Relaxed structures from a DFT study of interstitial Cl in Y3Al5O12 (Ia-3d)

They can include metastable forms and reference structures, such as a clean host or a free molecule. Learned potentials proposed many of the starting structures, and made any amorphous part.

A periodic cell (Al40ClO96Y24, charge +1), relaxed in r2SCAN:
161
Lattice="0 0 -12.0104 0 12.0104 0 12.0104 0 0" pbc="T T T"
Al 9.005 1.519 -12.005
O 0.622 7.8 -11.66
O 11.396 10.219 -11.659
O 5.35 1.673 -11.642
O 7.787 0.38 -11.392
Cl 6.66 4.176 -11.439
O 4.234 5.692 -11.439
O 10.268 6.411 -11.444
O 1.774 11.629 -11.416
O 9.684 2.672 -10.842
O 2.442 3.369 -10.801
O 8.409 8.647 -10.804
O 3.585 9.377 -10.804
Y 0.047 3.011 -10.515
Y 6.004 9.02 -10.514
Al 11.993 9.001 -10.529
O 6.375 6.692 -10.258
O 5.645 11.323 -10.258
O 11.645 0.61 -10.234
Al 5.795 2.492 -10.186
O 0.384 5.403 -10.237
O 3.388 1.181 -9.652
O 8.707 4.862 -9.625
O 2.633 7.206 -9.626
O 9.412 10.783 -9.63
O 7.355 2.534 -9.434
O 10.792 8.39 -9.389
O 1.184 9.586 -9.392
O 4.764 3.605 -9.318
Al 4.393 11.84 -9.16
Al 7.537 6.067 -9.061
Al 10.522 0.005 -9.017
Al 3.009 2.997 -8.968
Al 9.064 3.041 -9.047
Al 1.506 5.996 -9.008
Y 4.503 6.02 -9.034
Y 10.532 6.029 -9.009
Al 2.962 8.973 -9.022
Al 9.026 9.002 -9.016
Y 7.559 11.91 -9
Y 1.472 12.007 -9.007
O 10.831 3.607 -8.656
O 1.237 2.385 -8.644
O 4.784 8.416 -8.645
O 7.225 9.614 -8.634
O 9.383 1.208 -8.414
O 5.915 1.278 -8.439
O 2.637 4.79 -8.396
O 8.655 7.252 -8.4
O 3.272 10.725 -8.447
O 6.401 5.494 -7.825
O 0.385 6.611 -7.796
O 11.645 11.409 -7.799
O 5.319 0.153 -7.678
Al 0.02 2.998 -7.514
Y 6.165 3.26 -7.466
Y -0.001 9.006 -7.517
Al 5.997 9.007 -7.504
O 3.62 2.617 -7.201
O 8.463 3.412 -7.225
O 2.38 8.614 -7.224
O 9.614 9.399 -7.227
O 1.799 0.363 -6.614
O 10.245 5.653 -6.617
O 4.228 6.377 -6.621
O 7.755 11.646 -6.608
O 11.41 1.787 -6.388
O 0.617 4.212 -6.382
O 6.624 7.803 -6.376
O 5.38 10.183 -6.329
Al 0.003 0.001 -6.013
Al 3.022 1.484 -5.995
Y 9.017 1.509 -6.04
Y 3.008 4.49 -6.016
Al 9.052 4.528 -5.992
Al 0.015 6.007 -6.015
Al 6.01 6.058 -5.997
Al 2.998 7.492 -6.013
Y 9.02 7.521 -6.016
Y 2.98 10.49 -6.008
Al 8.998 10.518 -6.008
Al 5.999 11.964 -5.891
O 6.555 1.785 -5.71
O 5.424 4.269 -5.613
O 11.409 7.793 -5.647
O 0.6 10.226 -5.648
O 7.806 5.641 -5.408
O 1.794 6.357 -5.402
O 10.212 11.656 -5.417
O 4.205 0.339 -5.331
O 2.404 2.627 -4.79
O 9.619 3.364 -4.794
O 3.595 8.622 -4.794
O 8.4 9.384 -4.795
Y 0.011 3 -4.518
Al 5.995 2.993 -4.533
Y 5.999 8.977 -4.505
Al 12.008 9.009 -4.518
O 0.363 0.608 -4.229
O 11.649 5.393 -4.234
O 5.646 6.629 -4.218
O 6.386 11.391 -4.186
O 8.626 1.217 -3.627
O 3.392 4.783 -3.611
O 9.379 7.224 -3.616
O 2.607 10.779 -3.615
O 4.792 2.375 -3.398
O 7.208 3.587 -3.387
O 1.206 8.392 -3.389
O 10.794 9.621 -3.39
Y 10.509 0.006 -3.016
Al 3.004 2.998 -3.019
Al 9.011 2.991 -3.021
Y 1.511 6 -3.023
Al 4.507 6.013 -3.013
Y 7.517 6.001 -3.015
Al 10.527 6.019 -3.029
Al 2.985 8.995 -3.021
Al 9.012 9.013 -3.014
Al 1.49 12.007 -3.016
Y 4.474 11.965 -3.005
Al 7.52 12.008 -2.995
O 4.78 9.626 -2.661
O 10.802 2.399 -2.637
O 1.234 3.602 -2.646
O 7.223 8.409 -2.638
O 2.632 1.206 -2.404
O 9.397 4.792 -2.423
O 3.37 7.221 -2.408
O 8.649 10.8 -2.399
O 6.368 0.598 -1.793
O 5.648 5.45 -1.784
O 11.658 6.608 -1.805
O 0.359 11.413 -1.797
Y 5.987 2.883 -1.572
Al 0.027 2.989 -1.521
Y 12.005 9.011 -1.525
Al 6.013 9.065 -1.54
O 8.405 2.634 -1.236
O 3.647 3.358 -1.225
O 9.62 8.647 -1.232
O 2.377 9.37 -1.239
O 10.217 0.381 -0.607
O 1.813 5.627 -0.616
O 7.801 6.39 -0.615
O 4.205 11.601 -0.627
O 0.615 1.785 -0.376
O 11.468 4.231 -0.397
O 5.359 7.895 -0.408
O 6.645 10.235 -0.397
Y 9.226 4.528 -0.097
Al 5.954 6.23 -0.089
Y 2.965 1.483 -0.032
Al 3.045 4.506 -0.01
Al 0.047 6.025 -0.015
Y 2.964 7.52 -0.015
Al 9.02 7.523 -0.012
Al 2.975 10.492 -0.021
Y 9.025 10.517 -0.018
Al 6.005 11.956 -0.027
Al 12 12.008 -0.009

A periodic cell (Al20ClO48Y12, charge +3), relaxed in r2SCAN:
81
Lattice="6.0052 6.0052 -6.0052 6.0052 6.0052 6.0052 6.0052 -6.0052 -6.0052" pbc="T T T"
O 11.673 0.567 -10.24
O 9.587 -1.389 -9.584
Al 10.6 -0.056 -8.997
O 13.257 2.352 -8.653
O 9.438 1.135 -8.431
Al 12.053 2.97 -7.533
O 8.422 3.284 -7.209
O 7.805 -0.255 -6.496
O 6.642 -4.273 -6.363
O 11.513 1.737 -6.391
O 12.633 4.179 -6.381
Y 14.869 4.61 -6.331
Y 9.314 1.447 -6.117
Al 9.076 4.494 -6.055
Al 12.028 5.996 -5.995
Al 8.984 -1.484 -5.908
O 10.313 -0.422 -5.414
O 7.811 5.561 -5.4
O 13.827 6.363 -5.375
O 5.976 1.954 -5.33
Cl 7.253 2.892 -4.975
O 8.364 -2.662 -4.768
O 9.715 3.359 -4.816
Y 5.996 -3.058 -4.505
Y 12.065 2.999 -4.513
Al 4.552 3.265 -4.516
O 6.365 -0.608 -4.239
O 12.475 0.61 -4.244
O 11.695 5.371 -4.208
O 8.731 1.195 -3.621
O 9.437 7.189 -3.628
O 7.277 3.397 -3.475
O 13.243 8.355 -3.355
Al 7.534 0.007 -3.069
Y 10.572 -0.03 -3.062
O 4.709 2.306 -3.097
Y 4.523 -0.047 -2.963
Al 10.55 5.962 -3
Y 13.551 6 -3.004
Y 7.56 6.067 -3.015
Al 15.032 8.97 -3.023
Al 9.209 2.924 -2.936
O 10.905 2.348 -2.665
Al 2.938 2.92 -2.707
O 4.803 -2.453 -2.616
O 13.268 3.6 -2.633
O 8.658 -1.24 -2.514
O 9.38 4.738 -2.447
O 2.584 1.167 -2.32
O 6.458 0.556 -1.782
O 5.749 5.312 -1.814
O 11.684 6.577 -1.752
Y 11.945 9.041 -1.582
Y 6.044 2.924 -1.453
Al 12.07 2.93 -1.495
O 9.637 8.612 -1.319
O 8.428 2.635 -1.247
O 3.564 3.377 -1.084
O 10.197 0.423 -0.715
O 4.266 -0.379 -0.623
O 7.836 6.351 -0.639
O 11.424 4.134 -0.396
Al 9.076 7.452 -0.123
Al 11.985 -0.007 -0.034
Al 9.018 1.507 -0.005
Y 9.009 4.475 0.022
Al 11.973 5.836 -0.019
Al 6.105 5.936 -0.005
Y 3.018 1.463 0.058
O 11.161 10.317 0.254
O 5.437 1.76 0.359
O 6.687 4.175 0.38
O 10.242 6.315 0.557
O 8.818 8.689 1.14
O 9.622 2.612 1.216
Al 6.055 2.964 1.489
O 8.673 4.752 2.423
O 4.819 3.59 2.583
Al 3.026 2.967 2.936
Al 7.529 5.951 3.011
O 6.376 5.342 4.204

A periodic cell (Al20ClO48Y12, charge +3), relaxed in HSE06:
81
Lattice="6.0052 6.0052 -6.0052 6.0052 6.0052 6.0052 6.0052 -6.0052 -6.0052" pbc="T T T"
O 11.674 0.689 -10.221
Al 10.524 0.083 -9.034
O 13.291 2.406 -8.675
O 9.302 1.298 -8.545
Al 12.086 3.117 -7.583
O 8.403 3.439 -7.358
O 7.829 -0.324 -6.64
O 11.358 1.959 -6.484
O 6.627 -4.155 -6.408
O 12.69 4.276 -6.433
Al 11.943 0.328 -6.112
Y 8.959 1.577 -6.088
Al 9.004 4.557 -6.086
Al 9.072 -1.456 -6.031
Y 15.032 4.566 -6.038
Al 6.094 0.054 -5.943
O 6.598 1.877 -5.775
O 10.276 -0.269 -5.478
O 7.808 5.698 -5.43
O 13.803 6.424 -5.386
O 9.572 3.432 -4.854
O 8.468 -2.611 -4.819
O 14.429 2.681 -4.828
Y 6.102 -2.945 -4.562
Al 6.001 3.046 -4.564
Y 12.027 3.052 -4.571
O 12.379 0.724 -4.302
O 11.696 5.349 -4.312
O 6.422 -0.549 -4.243
O 8.636 1.266 -3.691
O 9.659 7.259 -3.705
O 15.473 4.808 -3.636
O 4.822 2.404 -3.421
O 7.18 3.64 -3.402
Al 10.458 5.765 -3.201
Al 3.188 -2.87 -3.075
Y 4.534 0.062 -3.052
Y 10.507 0.103 -3.06
Al 8.955 3.006 -3.067
Al 7.523 0.081 -3.027
Y 13.607 5.81 -3.04
Y 7.484 6.035 -3.033
Al 8.96 -2.843 -2.946
O 4.894 -2.319 -2.722
O 10.795 2.483 -2.695
O 13.259 3.615 -2.687
O 12.1 7.424 -2.581
O 2.663 1.286 -2.45
O 9.297 4.779 -2.456
O 8.629 -1.11 -2.39
O 6.388 0.674 -1.828
O 5.666 5.486 -1.767
O 11.537 6.319 -1.85
Y 5.986 2.949 -1.567
Al 12.034 3.024 -1.563
Y 12.092 9.39 -1.493
O 8.385 2.679 -1.251
O 3.65 3.43 -1.268
O 9.605 8.684 -1.233
O 4.223 -0.36 -0.699
O 10.23 0.446 -0.626
O 7.785 6.339 -0.571
O 11.491 4.281 -0.432
Y 2.956 1.528 -0.171
Y 9.275 4.555 -0.151
Al 6.031 0.003 -0.093
Al 11.996 0.12 -0.004
Al 8.995 1.562 -0.014
Al 9.025 7.544 -0.023
O 5.31 1.743 0.267
O 11.424 10.328 0.355
O 10.291 6.438 0.541
Cl 6.839 4.016 0.871
O 9.67 2.738 1.146
Al 5.231 2.202 1.927
O 7.05 2.891 2.032
O 8.725 4.892 2.399
O 4.702 3.691 2.678
Al 7.539 6.115 2.907
Al 9.059 9.029 2.94
O 6.393 5.563 4.147

A periodic cell (Al20ClO48Y12, charge +1), relaxed in HSE06:
81
Lattice="6.0052 6.0052 -6.0052 6.0052 6.0052 6.0052 6.0052 -6.0052 -6.0052" pbc="T T T"
O 11.65 0.636 -10.24
Al 10.509 0.079 -9.035
O 13.241 2.393 -8.688
O 9.36 1.264 -8.394
Al 12.039 3.035 -7.566
O 8.422 3.661 -7.283
O 7.764 -0.346 -6.676
O 11.323 1.847 -6.511
O 6.603 -4.256 -6.418
O 12.644 4.226 -6.402
Al 11.92 0.003 -6.17
Al 8.945 -1.516 -6.087
Y 14.982 4.529 -6.055
Y 9.013 1.481 -6.018
Al 17.968 5.976 -5.971
Al 9.079 4.535 -5.865
O 6.623 1.801 -5.659
O 10.153 -0.376 -5.556
O 7.791 5.629 -5.386
O 13.787 6.394 -5.417
O 8.387 -2.632 -4.84
O 14.498 2.746 -4.822
O 9.604 3.316 -4.77
Y 6.041 -3.012 -4.571
Y 11.916 3.127 -4.551
O 11.942 0.763 -4.474
Al 5.987 2.984 -4.497
O 6.407 -0.594 -4.269
O 11.646 5.408 -4.197
O 8.665 1.195 -3.609
O 15.37 4.915 -3.635
O 9.376 7.212 -3.625
O 4.74 2.393 -3.364
O 7.206 3.573 -3.374
O 13.208 8.445 -3.333
Y 4.551 -0.016 -3.085
Al 15.065 3.223 -3.078
Al 8.987 -3 -3.049
Al 7.51 0.002 -3.035
Al 8.994 2.98 -2.978
Y 7.508 6.015 -3.02
Al 10.488 5.995 -2.999
Y 13.481 6.058 -3.012
Y 10.489 -0.028 -2.949
O 4.847 -2.391 -2.716
O 13.25 3.655 -2.669
O 10.784 2.434 -2.632
O 8.628 -1.216 -2.422
O 9.339 4.798 -2.41
O 2.732 0.753 -2.057
O 5.627 5.389 -1.87
O 6.365 0.606 -1.828
O 11.604 6.607 -1.793
Y 6.001 2.989 -1.507
Al 12.038 2.991 -1.536
Y 11.831 8.913 -1.476
O 3.555 3.339 -1.283
O 8.372 2.644 -1.215
O 9.576 8.632 -1.248
O 10.205 0.36 -0.638
O 7.748 6.41 -0.583
O 4.306 -0.414 -0.466
O 11.418 4.21 -0.397
Al 6.03 0.026 -0.011
Y 3.054 1.496 0.038
Al 8.998 1.495 -0.045
Y 8.977 4.512 0.001
Al 12.009 5.985 -0.032
Al 8.989 7.526 0.003
O 6.579 4.261 0.347
O 5.426 1.817 0.359
O 11.322 10.194 0.433
O 10.209 6.378 0.588
O 9.652 2.58 1.153
Al 6.008 3.042 1.498
O 8.731 4.64 2.347
Cl 7.256 6.918 2.529
O 4.752 3.616 2.596
Al 9.106 2.93 2.889
Al 7.877 5.165 3.791
O 6.232 5.167 4.326

A periodic cell (Al20ClO48Y12, net moment 1 μB), relaxed in HSE06:
81
Lattice="6.0052 6.0052 -6.0052 6.0052 6.0052 6.0052 6.0052 -6.0052 -6.0052" pbc="T T T"
Cl 11.36 0.995 -10.232
Al 10.397 -0.294 -8.71
O 13.25 2.434 -8.629
O 9.354 1.135 -8.293
Al 12.012 3.022 -7.506
O 8.439 3.399 -7.226
O 7.775 -0.328 -6.556
O 6.641 -4.163 -6.381
O 12.602 4.259 -6.379
O 11.41 1.851 -6.335
Al 9.028 -1.434 -5.989
Y 9.003 1.553 -5.978
Al 9.004 4.539 -6.002
Y 14.991 4.535 -6.03
Al 12.046 0.064 -5.904
O 6.581 1.885 -5.635
O 7.738 5.655 -5.434
O 13.8 6.402 -5.41
O 10.222 -0.318 -5.347
O 8.439 -2.579 -4.785
O 14.388 2.656 -4.805
O 9.622 3.424 -4.783
Y 6.195 -2.633 -4.507
Al 5.956 3.142 -4.481
Y 11.998 3.068 -4.5
O 6.395 -0.453 -4.198
O 12.39 0.679 -4.199
O 11.628 5.447 -4.217
O 8.711 1.214 -3.603
O 5.672 4.724 -3.642
O 15.21 4.785 -3.605
O 9.339 7.225 -3.625
O 4.75 2.363 -3.37
O 7.317 3.375 -3.311
O 13.231 8.413 -3.346
Al 3.023 -2.974 -2.996
Y 10.506 -0.006 -3.037
Y 4.504 0.086 -2.988
Al 7.533 0.092 -2.959
Al 9.059 2.996 -2.969
Al 14.967 3.008 -3.016
Al 10.489 6.036 -3.008
Y 13.48 6.058 -3.008
Al 9.021 9.013 -2.976
Y 7.5 5.988 -2.91
O 4.833 -2.355 -2.667
O 10.807 2.435 -2.628
O 13.193 3.627 -2.625
O 8.622 -1.189 -2.401
O 2.62 1.26 -2.366
O 9.36 4.831 -2.388
O 6.377 0.653 -1.76
O 11.618 6.653 -1.794
Y 6.037 3.012 -1.488
Al 11.997 3.045 -1.49
O 5.67 5.477 -1.544
Y 12.006 8.995 -1.517
O 8.434 2.671 -1.189
O 3.621 3.47 -1.229
O 9.603 8.649 -1.22
O 10.218 0.418 -0.68
O 4.197 -0.311 -0.594
O 7.814 6.403 -0.577
O 11.413 4.289 -0.369
Al 6.001 0.035 0.006
Y 2.988 1.54 0.003
Al 9.009 1.536 0.009
Y 9.004 4.532 0.035
Al 11.996 6.122 -0.006
Al 9.02 7.538 0.009
O 11.346 10.261 0.172
O 5.393 1.828 0.371
O 6.65 4.24 0.434
O 10.229 6.409 0.612
O 9.486 2.714 1.225
Al 6.023 3.017 1.516
O 8.68 4.855 2.415
O 4.786 3.607 2.636
Al 7.538 6.058 2.964
O 6.402 5.407 4.117
Al 6.044 5.992 5.775

A periodic cell (Al20ClO48Y12, charge -1), relaxed in HSE06:
81
Lattice="6.0052 6.0052 -6.0052 6.0052 6.0052 6.0052 6.0052 -6.0052 -6.0052" pbc="T T T"
O 11.629 0.652 -10.187
Al 10.52 0.007 -8.982
O 13.205 2.446 -8.594
O 9.387 1.194 -8.397
Al 12.017 3.04 -7.436
O 8.36 3.14 -7.223
O 7.779 -0.373 -6.536
O 6.557 -4.251 -6.379
Al 9.291 4.398 -6.361
O 11.451 1.79 -6.326
O 12.687 4.229 -6.33
Al 8.996 -1.526 -5.968
Y 14.97 4.522 -6.038
Al 5.983 0.015 -5.941
Al 12.005 0.009 -5.891
Y 8.988 1.478 -5.937
Al 12.131 6.074 -5.905
O 6.579 1.8 -5.589
O 10.208 -0.383 -5.359
O 13.829 6.41 -5.323
Cl 7.775 5.397 -5.078
O 9.697 3.356 -4.879
O 8.37 -2.686 -4.803
O 14.399 2.748 -4.823
Y 6.002 -2.996 -4.472
Al 5.992 3.019 -4.465
Y 12.035 3.024 -4.455
O 6.328 -0.618 -4.158
O 12.376 0.582 -4.119
O 11.721 5.422 -4.111
O 8.636 1.233 -3.592
O 15.385 4.83 -3.591
O 9.383 7.253 -3.547
O 13.191 8.393 -3.367
O 4.797 2.447 -3.33
O 7.216 3.524 -3.302
Al 7.48 0.028 -2.988
Y 10.491 0.01 -3.024
Al 9.004 3.045 -2.999
Al 15.029 3.101 -3.035
Al 10.514 6.027 -2.981
Al 14.971 8.978 -3.006
Y 4.399 0.025 -2.897
Y 13.515 6.01 -2.907
Y 7.507 6.196 -2.675
O 10.782 2.453 -2.619
O 13.212 3.684 -2.581
O 4.736 -2.371 -2.501
O 8.622 -1.207 -2.422
O 9.344 4.841 -2.376
O 6.414 0.66 -1.755
O 5.633 5.439 -1.729
O 11.627 6.62 -1.726
O 2.6 -0.431 -1.457
Y 6.026 3.02 -1.479
Al 12.003 3.029 -1.479
Y 11.989 9.007 -1.471
O 8.413 2.694 -1.161
O 3.623 3.398 -1.196
O 9.601 8.646 -1.201
O 10.113 0.417 -0.613
O 7.803 6.419 -0.481
O 4.512 -0.35 -0.361
O 11.399 4.216 -0.316
Y 3.064 1.434 -0.189
Al 11.776 0.051 -0.035
Al 8.97 1.557 0.042
Y 9.015 4.531 0.078
Al 9.036 7.557 0.079
O 5.434 1.844 0.385
O 6.598 4.245 0.379
O 11.316 10.228 0.414
O 10.223 6.403 0.658
O 9.648 2.631 1.253
Al 6 3.044 1.52
O 8.589 4.744 2.272
O 4.777 3.621 2.64
Al 3.021 3.017 2.982
Al 7.546 5.964 3.19
O 8.598 7.445 3.369
O 6.159 5.369 4.258

A periodic cell (Al20ClO48Y12, net moment 1 μB), relaxed in HSE06:
81
Lattice="6.0052 6.0052 -6.0052 6.0052 6.0052 6.0052 6.0052 -6.0052 -6.0052" pbc="T T T"
O 11.631 0.639 -10.176
Al 9.028 -2.89 -9.013
Al 10.512 0.023 -8.965
O 13.216 2.425 -8.595
O 9.378 1.217 -8.367
Al 12.028 3.034 -7.442
O 8.38 3.285 -7.253
O 7.771 -0.367 -6.563
O 6.54 -4.246 -6.356
O 11.442 1.79 -6.334
O 12.701 4.213 -6.324
Al 9.307 4.442 -6.341
Al 8.971 -1.522 -5.986
Al 5.986 0.014 -5.954
Y 8.989 1.502 -5.963
Y 14.981 4.52 -6.021
Al 11.978 -0.005 -5.906
Al 12.149 6.036 -5.913
O 6.591 1.815 -5.6
O 10.182 -0.383 -5.386
O 13.834 6.398 -5.319
Cl 7.773 5.394 -5.12
O 9.691 3.365 -4.886
O 8.379 -2.656 -4.77
O 14.408 2.741 -4.803
Y 5.999 -3.003 -4.475
Al 5.987 3.024 -4.46
Y 12.022 3.011 -4.453
O 6.343 -0.604 -4.169
O 12.325 0.543 -4.143
O 11.712 5.404 -4.108
O 8.638 1.236 -3.603
O 15.38 4.835 -3.553
O 9.386 7.241 -3.562
O 4.792 2.445 -3.312
O 7.211 3.538 -3.298
O 13.198 8.382 -3.34
Al 9.013 -2.976 -2.984
Al 7.492 0.03 -2.99
Y 10.47 0.005 -3.025
Al 9.002 3.038 -2.998
Al 10.516 6.006 -2.964
Al 14.984 8.977 -3.008
Y 4.451 0.031 -2.947
Y 13.507 6.013 -2.911
Y 7.491 6.16 -2.674
O 10.778 2.452 -2.619
O 13.228 3.634 -2.575
O 4.762 -2.357 -2.52
O 8.62 -1.206 -2.401
O 9.335 4.835 -2.369
O 6.42 0.654 -1.755
O 5.617 5.42 -1.722
O 11.619 6.621 -1.727
O 2.589 -0.013 -1.473
Y 6.044 2.998 -1.472
Al 11.998 3.016 -1.469
Y 11.967 9.005 -1.466
O 8.407 2.686 -1.161
O 3.572 3.307 -1.175
O 9.593 8.635 -1.192
O 10.115 0.41 -0.626
O 7.797 6.405 -0.481
O 4.523 -0.371 -0.394
O 11.397 4.218 -0.318
Al 11.775 0.065 -0.042
Al 8.973 1.547 0.038
Y 3.194 1.49 0.11
Y 9.015 4.519 0.078
Al 9.028 7.542 0.087
O 5.457 1.82 0.418
O 6.6 4.232 0.386
O 11.307 10.232 0.419
O 10.228 6.393 0.66
O 9.646 2.622 1.252
Al 6.021 3.041 1.542
O 8.596 4.712 2.324
O 4.77 3.607 2.64
O 8.563 7.338 3.03
Al 7.479 5.891 3.116
O 6.174 5.335 4.252

A periodic cell (Al20ClO48Y12, charge +2, net moment 1 μB), relaxed in HSE06:
81
Lattice="6.0052 6.0052 -6.0052 6.0052 6.0052 6.0052 6.0052 -6.0052 -6.0052" pbc="T T T"
O 11.665 0.703 -10.244
Al 10.516 0.091 -9.056
O 13.289 2.425 -8.691
O 9.301 1.28 -8.521
Al 12.065 3.093 -7.589
O 8.416 3.454 -7.316
O 7.806 -0.331 -6.646
O 11.374 1.928 -6.475
O 6.636 -4.148 -6.411
O 12.68 4.263 -6.446
Al 11.971 0.265 -6.112
Y 8.967 1.577 -6.09
Al 9.014 4.562 -6.062
Y 15.04 4.566 -6.052
Al 9.065 -1.447 -6.038
Al 6.07 0.036 -5.939
O 6.586 1.861 -5.766
O 10.235 -0.24 -5.474
O 7.821 5.712 -5.417
O 13.806 6.411 -5.402
O 8.468 -2.597 -4.828
O 14.437 2.691 -4.829
O 9.587 3.425 -4.846
Y 6.069 -2.951 -4.56
Al 5.998 3.042 -4.566
Y 12.028 3.041 -4.575
O 12.381 0.748 -4.287
O 11.689 5.346 -4.307
O 6.415 -0.563 -4.24
O 8.632 1.264 -3.684
O 9.668 7.318 -3.712
O 15.46 4.813 -3.647
O 4.813 2.4 -3.431
O 7.184 3.63 -3.412
Al 10.442 5.815 -3.216
Al 3.098 -2.894 -3.096
Y 10.511 0.099 -3.068
Al 8.964 3.013 -3.067
Al 9 -2.877 -2.974
Y 4.522 0.039 -3.046
Al 7.529 0.063 -3.032
Y 13.593 5.816 -3.036
Y 7.478 6.063 -3.019
O 4.851 -2.344 -2.719
O 10.795 2.481 -2.694
O 13.257 3.616 -2.68
O 9.289 4.796 -2.477
O 12.055 7.388 -2.514
O 8.645 -1.127 -2.406
O 2.666 1.279 -2.445
O 6.39 0.655 -1.835
O 5.655 5.52 -1.817
O 11.491 6.269 -1.816
Y 6.004 2.931 -1.583
Al 12.023 3.032 -1.557
Y 12.121 9.384 -1.49
O 8.394 2.672 -1.264
O 3.654 3.431 -1.267
O 9.636 8.701 -1.232
O 4.227 -0.359 -0.691
O 10.232 0.447 -0.633
O 7.815 6.426 -0.641
O 11.453 4.265 -0.414
Al 6.032 -0.011 -0.091
Y 2.982 1.542 -0.137
Y 9.197 4.563 -0.125
Al 12.005 0.126 -0.012
Al 8.994 1.562 -0.021
Al 9.043 7.563 -0.031
O 5.349 1.715 0.28
O 11.438 10.337 0.362
Cl 6.652 4.164 0.624
O 10.277 6.43 0.561
O 9.67 2.725 1.136
Al 5.42 2.305 1.897
O 7.229 2.711 2.379
O 8.701 4.895 2.361
O 4.742 3.705 2.686
Al 7.534 6.111 2.903
Al 9.058 9.027 2.942
O 6.4 5.571 4.157

A periodic cell (Al20ClO48Y12, charge +3), relaxed in DD-RSH-CAM:
81
Lattice="6.0052 6.0052 -6.0052 6.0052 6.0052 6.0052 6.0052 -6.0052 -6.0052" pbc="T T T"
O 11.679 0.675 -10.223
Al 10.526 0.086 -9.038
O 13.287 2.426 -8.686
O 9.311 1.299 -8.553
Al 12.092 3.117 -7.58
O 8.421 3.429 -7.349
O 7.827 -0.319 -6.628
O 11.384 1.964 -6.475
O 6.611 -4.153 -6.406
O 12.68 4.276 -6.433
Al 11.944 0.331 -6.115
Y 8.957 1.576 -6.084
Al 9.006 4.556 -6.086
Al 9.07 -1.453 -6.034
Y 15.031 4.566 -6.033
Al 6.091 0.057 -5.942
O 6.59 1.877 -5.771
O 10.272 -0.264 -5.494
O 7.808 5.696 -5.45
O 13.805 6.424 -5.398
O 9.557 3.427 -4.859
O 8.474 -2.609 -4.825
O 14.444 2.683 -4.824
Y 6.107 -2.945 -4.566
Al 6 3.047 -4.565
Y 12.037 3.052 -4.568
O 12.38 0.709 -4.3
O 11.699 5.349 -4.307
O 6.416 -0.527 -4.242
O 8.642 1.267 -3.674
O 9.666 7.247 -3.709
O 15.47 4.814 -3.62
O 4.825 2.416 -3.418
O 7.178 3.625 -3.398
Al 10.463 5.767 -3.203
Al 3.213 -2.867 -3.063
Y 4.529 0.062 -3.051
Y 10.513 0.105 -3.059
Al 8.959 3.006 -3.07
Al 7.52 0.088 -3.028
Y 13.606 5.813 -3.032
Y 7.486 6.035 -3.034
Al 8.95 -2.826 -2.939
O 4.908 -2.332 -2.724
O 10.805 2.496 -2.7
O 13.259 3.61 -2.684
O 12.088 7.421 -2.581
O 2.665 1.284 -2.463
O 9.299 4.781 -2.473
O 8.628 -1.098 -2.403
O 11.541 6.334 -1.869
O 6.381 0.663 -1.83
O 5.669 5.515 -1.776
Y 5.991 2.933 -1.566
Al 12.039 3.024 -1.564
Y 12.105 9.39 -1.496
O 8.412 2.673 -1.255
O 3.64 3.427 -1.262
O 9.568 8.691 -1.23
O 4.22 -0.361 -0.688
O 10.229 0.439 -0.606
O 7.787 6.34 -0.564
O 11.502 4.279 -0.433
Y 2.947 1.524 -0.175
Y 9.278 4.554 -0.164
Al 6.029 -0.001 -0.089
Al 11.995 0.118 -0.004
Al 8.998 1.56 -0.01
Al 9.021 7.545 -0.022
O 5.309 1.734 0.274
O 11.438 10.322 0.349
O 10.285 6.432 0.522
Cl 6.835 4.002 0.861
O 9.649 2.743 1.15
Al 5.215 2.197 1.934
O 7.01 2.897 2.022
O 8.725 4.887 2.432
O 4.683 3.672 2.694
Al 7.538 6.112 2.912
Al 9.061 9.029 2.942
O 6.389 5.565 4.141

A periodic cell (Al20ClO48Y12, charge +1), relaxed in DD-RSH-CAM:
81
Lattice="6.0052 6.0052 -6.0052 6.0052 6.0052 6.0052 6.0052 -6.0052 -6.0052" pbc="T T T"
O 11.649 0.628 -10.243
Al 10.511 0.084 -9.04
O 13.241 2.407 -8.691
O 9.361 1.268 -8.41
Al 12.039 3.036 -7.568
O 8.43 3.679 -7.278
O 7.767 -0.34 -6.665
O 11.337 1.851 -6.507
O 6.585 -4.255 -6.419
O 12.639 4.22 -6.399
O 10.32 5.59 -6.413
Al 11.915 0.005 -6.183
Al 8.946 -1.515 -6.091
Y 14.978 4.525 -6.058
Y 9.011 1.486 -6.02
Al 17.969 5.974 -5.97
Al 9.072 4.54 -5.862
O 6.604 1.805 -5.659
O 10.152 -0.37 -5.582
O 7.792 5.634 -5.383
O 13.79 6.389 -5.434
O 8.402 -2.635 -4.848
O 14.524 2.745 -4.818
O 9.588 3.316 -4.773
Y 6.047 -3.012 -4.573
Y 11.901 3.144 -4.553
O 11.932 0.751 -4.478
Al 5.986 2.988 -4.495
O 6.405 -0.579 -4.268
O 11.66 5.42 -4.179
O 8.666 1.191 -3.591
O 15.367 4.925 -3.619
O 9.379 7.213 -3.61
O 4.745 2.411 -3.36
O 7.204 3.556 -3.368
O 13.2 8.454 -3.329
Al 8.986 -3 -3.052
Y 4.544 -0.013 -3.089
Al 15.07 3.239 -3.08
Al 7.507 0.001 -3.034
Al 8.993 2.981 -2.979
Y 7.508 6.018 -3.03
Al 10.489 5.999 -2.996
Y 13.481 6.062 -3.005
Y 10.48 -0.03 -2.935
O 4.853 -2.405 -2.722
O 13.248 3.637 -2.677
O 10.789 2.447 -2.638
O 8.628 -1.214 -2.435
O 9.337 4.802 -2.427
O 2.746 0.699 -2.032
O 5.631 5.412 -1.876
O 6.358 0.591 -1.832
O 11.606 6.598 -1.79
Y 6.004 2.984 -1.509
Al 12.04 2.991 -1.539
Y 11.82 8.912 -1.473
O 3.542 3.34 -1.284
O 8.388 2.647 -1.215
O 9.566 8.634 -1.244
O 10.199 0.354 -0.63
O 7.748 6.411 -0.566
O 11.437 4.207 -0.396
Al 6.033 0.026 -0.007
Y 3.061 1.488 0.031
Al 8.998 1.493 -0.047
Y 8.971 4.511 0.001
Al 12.011 5.983 -0.031
Al 8.991 7.527 0.005
O 6.562 4.26 0.343
O 5.444 1.821 0.357
O 11.334 10.194 0.434
O 10.204 6.373 0.577
O 9.639 2.578 1.147
Al 6.007 3.043 1.499
O 8.736 4.627 2.353
Cl 7.241 6.899 2.484
O 4.752 3.605 2.598
Al 9.112 2.93 2.879
Al 7.876 5.159 3.788
O 6.234 5.17 4.331
